Relaxed structures: Pd3Se4

In Pd3Se4, one Se atom in 20 (5-fold site) was replaced by S, Te or I. All runs used one cell of 35 atoms, in which the atoms and the lattice relaxed.

Pd3Se4 (P-1), relaxed in PBEsol:
{"group": "P-1", "cell": {"a": 3.842, "b": 6.343, "c": 6.498, "alpha": 62.48, "beta": 72.87, "gamma": 89.96}, "sites": [["Pd", "1a", 0, 0, 0], ["Pd", "2i", 0.2627, 0.2874, 0.4722], ["Se", "2i", 0.1126, 0.4567, 0.7779], ["Se", "2i", 0.3601, 0.0111, 0.2803]]}

S substituting for Se (5-fold site) in Pd3Se4 (P-1), 1 in 20, relaxed in PBEsol:
35
Lattice="6.196 5.7424 -0.0016 -3.1481 5.7336 -5.5468 -3.0383 7.6547 5.5618" pbc="T T T"
Pd -0.683 5.724 -4.016
Pd -0.741 9.564 -3.938
Se 3.009 7.636 -3.008
Se -3.145 9.591 -2.997
Se 3.118 11.485 -3.028
Se 0.046 7.635 -2.545
Se 0.034 11.493 -2.511
Pd -2.376 7.669 -1.59
Pd 3.805 9.556 -1.593
Pd -2.393 11.517 -1.574
Se 1.77 1.916 -0.067
Se 1.752 9.587 -0.062
Se -4.439 11.449 -0.065
Pd 0.006 3.838 0.005
Se 1.776 5.741 -0.045
Pd 0.003 7.657 -0.002
Pd -0.038 11.543 0.033
Pd -6.176 13.383 0.009
S -1.798 13.381 0.008
Se 1.779 13.39 -0.045
Pd -0.037 15.227 0.027
Se -1.772 5.737 0.063
Se 4.428 7.661 0.072
Se -1.766 9.585 0.074
Se -1.751 17.205 0.094
Pd 2.389 7.657 1.603
Pd -3.805 9.561 1.605
Pd 2.39 11.473 1.609
Se -0.039 7.665 2.528
Se -0.018 11.478 2.564
Se -3.026 7.646 3.025
Se 3.161 9.555 3.034
Se -3.005 11.471 3.017
Pd 0.756 9.546 3.976
Pd 0.761 13.39 3.98

Te substituting for Se (5-fold site) in Pd3Se4 (P-1), 1 in 20, relaxed in PBEsol:
35
Lattice="6.2403 5.8062 -0.0278 -3.145 5.7952 -5.5364 -3.0769 7.7325 5.5707" pbc="T T T"
Pd -0.747 9.658 -3.969
Pd -0.817 5.802 -3.882
Se 3.099 7.768 -3.038
Se -3.176 9.646 -3.008
Se 2.988 11.607 -3.014
Se 0.022 11.572 -2.557
Se -0.006 7.746 -2.517
Pd -2.414 7.717 -1.583
Pd 3.836 9.694 -1.608
Pd -2.385 11.574 -1.582
Se 1.772 1.938 -0.069
Se 1.778 5.801 -0.088
Se 1.821 9.642 -0.067
Se 1.806 13.533 -0.078
Pd -0.008 3.853 0.004
Pd 6.225 5.814 -0.019
Pd 0.011 7.729 0.012
Se 4.457 7.73 0.033
Pd 0.054 11.531 -0.03
Se -4.427 11.619 -0.024
Pd 0.053 15.546 -0.02
Se -1.768 5.804 0.079
Se -1.775 9.633 0.072
Se -1.783 17.427 0.055
Te -1.724 13.539 0.173
Pd 2.424 7.725 1.575
Pd -3.812 9.657 1.612
Pd 2.431 11.603 1.572
Se 0.015 11.61 2.517
Se 0.022 7.734 2.553
Se -3.062 7.727 3.037
Se 3.196 9.673 2.984
Se -3.073 11.587 3.054
Pd 0.754 13.553 3.945
Pd 0.766 9.69 3.954

I substituting for Se (5-fold site) in Pd3Se4 (P-1), 1 in 20, relaxed in PBEsol:
35
Lattice="6.2871 5.8091 -0.0224 -3.1748 5.7991 -5.5233 -3.0989 7.7407 5.5572" pbc="T T T"
Pd -0.787 9.664 -3.963
Pd -0.902 5.816 -3.875
Se 3.17 7.792 -3.02
Se -3.226 9.65 -2.995
Se 3.002 11.61 -2.99
Se 0.044 11.556 -2.561
Se -0.049 7.749 -2.511
Pd -2.431 7.723 -1.569
Pd 3.861 9.705 -1.582
Pd -2.39 11.538 -1.595
Se 1.742 1.957 -0.092
Se 1.786 5.81 -0.097
Se 1.841 9.632 -0.057
Se 1.843 13.543 -0.08
Pd -0.018 3.857 0.01
Pd 6.243 5.805 -0.009
Pd 0.004 7.739 0.012
Pd 0.097 11.481 -0.049
Se -4.464 11.628 -0.044
Pd 0.085 15.626 -0.026
Se -1.777 5.793 0.092
Se 4.474 7.735 0.057
Se -1.783 9.652 0.073
Se -1.827 17.44 0.058
I -1.692 13.556 0.236
Pd 2.44 7.721 1.589
Pd -3.828 9.677 1.601
Pd 2.451 11.615 1.565
Se 0.039 7.735 2.541
Se 0.044 11.597 2.511
Se -3.096 7.739 3.028
Se 3.214 9.692 2.981
Se -3.133 11.625 3.043
Pd 0.774 9.722 3.95
Pd 0.763 13.561 3.94
